Relaxed structures: MnCu4ZnAl2

In MnCu4ZnAl2, one Al atom in 8 (next to 8 Cu and 4 Mn) was replaced by Cd or Hg. All runs used one cell of 32 atoms, in which the atoms and the lattice relaxed.

MnCu4ZnAl2 (P4/mmm), spin-polarized, relaxed in PBEsol:
{"group": "P4/mmm", "cell": {"a": 3.908, "c": 6.547}, "sites": [["Al", "1b", 0, 0, 0.5], ["Al", "1c", 0.5, 0.5, 0], ["Cu", "4i", 0, 0.5, 0.2524], ["Mn", "1a", 0, 0, 0], ["Zn", "1d", 0.5, 0.5, 0.5]]}

Cd substituting for Al (next to 8 Cu and 4 Mn) in MnCu4ZnAl2 (P4/mmm), 1 in 8, spin-polarized, relaxed in PBEsol:
{"group": "I4/mmm", "cell": {"a": 7.99, "c": 12.731}, "sites": [["Al", "2a", 0, 0, 0], ["Al", "4c", 0, 0.5, 0], ["Al", "8f", 0.25, 0.25, 0.25], ["Cd", "2b", 0, 0, 0.5], ["Cu", "16n", 0, 0.2483, 0.1283], ["Cu", "16n", 0, 0.2591, 0.3722], ["Mn", "8h", 0.2458, 0.2458, 0], ["Zn", "4d", 0, 0.5, 0.25], ["Zn", "4e", 0, 0, 0.2548]]}

Cd substituting for Al (next to 8 Cu and 4 Mn) in MnCu4ZnAl2 (P4/mmm), 1 in 8, spin-polarized, relaxed in r2SCAN (doubtful: it relaxed to a cell whose proportions differ from the given one's by over 8%):
{"group": "I4/mmm", "cell": {"a": 8.379, "c": 11.869}, "sites": [["Al", "2a", 0, 0, 0], ["Al", "4c", 0, 0.5, 0], ["Al", "8f", 0.25, 0.25, 0.25], ["Cd", "2b", 0, 0, 0.5], ["Cu", "16n", 0, 0.2503, 0.1272], ["Cu", "16n", 0, 0.2592, 0.3705], ["Mn", "8h", 0.2488, 0.2488, 0], ["Zn", "4d", 0, 0.5, 0.25], ["Zn", "4e", 0, 0, 0.2513]]}

Hg substituting for Al (next to 8 Cu and 4 Mn) in MnCu4ZnAl2 (P4/mmm), 1 in 8, spin-polarized, relaxed in PBEsol:
{"group": "I4/mmm", "cell": {"a": 7.979, "c": 12.788}, "sites": [["Al", "2a", 0, 0, 0], ["Al", "4c", 0, 0.5, 0], ["Al", "8f", 0.25, 0.25, 0.25], ["Cu", "16n", 0, 0.2489, 0.128], ["Cu", "16n", 0, 0.2596, 0.3715], ["Hg", "2b", 0, 0, 0.5], ["Mn", "8h", 0.2461, 0.2461, 0], ["Zn", "4d", 0, 0.5, 0.25], ["Zn", "4e", 0, 0, 0.2532]]}

Hg substituting for Al (next to 8 Cu and 4 Mn) in MnCu4ZnAl2 (P4/mmm), 1 in 8, spin-polarized, relaxed in r2SCAN (doubtful: it relaxed to a cell whose proportions differ from the given one's by over 8%):
{"group": "I4/mmm", "cell": {"a": 8.374, "c": 11.911}, "sites": [["Al", "2a", 0, 0, 0], ["Al", "4c", 0, 0.5, 0], ["Al", "8f", 0.25, 0.25, 0.25], ["Cu", "16n", 0, 0.2511, 0.127], ["Cu", "16n", 0, 0.2597, 0.3696], ["Hg", "2b", 0, 0, 0.5], ["Mn", "8h", 0.249, 0.249, 0], ["Zn", "4d", 0, 0.5, 0.25], ["Zn", "4e", 0, 0, 0.2493]]}
